Relaxed structures: AgAuSn

The crystal structure of AgAuSn was changed from F-43m to R-3m or I4mm. The composition was held, and the atoms and the lattice relaxed within each structure's symmetry.

AgAuSn (F-43m), relaxed in r2SCAN-L (VASP):
{"group": "F-43m", "cell": {"a": 6.503}, "sites": [["Ag", "4a", 0, 0, 0], ["Au", "4c", 0.25, 0.25, 0.25], ["Sn", "4b", 0, 0, 0.5]]}

AgAuSn (F-43m), relaxed in AM05 (SIESTA):
{"group": "F-43m", "cell": {"a": 6.407}, "sites": [["Ag", "4a", 0, 0, 0], ["Au", "4c", 0.25, 0.25, 0.25], ["Sn", "4b", 0, 0, 0.5]]}

AgAuSn (R-3m), relaxed in r2SCAN-L (VASP):
{"group": "R-3m", "cell": {"a": 4.609, "c": 21.784}, "sites": [["Ag", "3a", 0, 0, 0], ["Ag", "3b", 0, 0, 0.5], ["Au", "6c", 0, 0, 0.1255], ["Sn", "6c", 0, 0, 0.2619]]}

AgAuSn (R-3m), relaxed in AM05 (SIESTA):
{"group": "R-3m", "cell": {"a": 4.544, "c": 21.141}, "sites": [["Ag", "3a", 0, 0, 0], ["Ag", "3b", 0, 0, 0.5], ["Au", "6c", 0, 0, 0.1283], ["Sn", "6c", 0, 0, 0.2653]]}

AgAuSn (I4mm), relaxed in r2SCAN (our DFT code):
{"group": "I4mm", "cell": {"a": 3.75, "c": 8.521}, "sites": [["Ag", "2a", 0, 0, 0.0005], ["Au", "2a", 0, 0, 0.6639], ["Sn", "2a", 0, 0, 0.3284]]}

AgAuSn (I4mm), relaxed in r2SCAN-L (VASP):
{"group": "I4mm", "cell": {"a": 3.777, "c": 8.638}, "sites": [["Ag", "2a", 0, 0, 0.0001], ["Au", "2a", 0, 0, 0.6643], ["Sn", "2a", 0, 0, 0.3284]]}

AgAuSn (I4mm), relaxed in AM05 (SIESTA):
{"group": "I4mm", "cell": {"a": 3.645, "c": 8.667}, "sites": [["Ag", "2a", 0, 0, 0.0012], ["Au", "2a", 0, 0, 0.663], ["Sn", "2a", 0, 0, 0.3285]]}
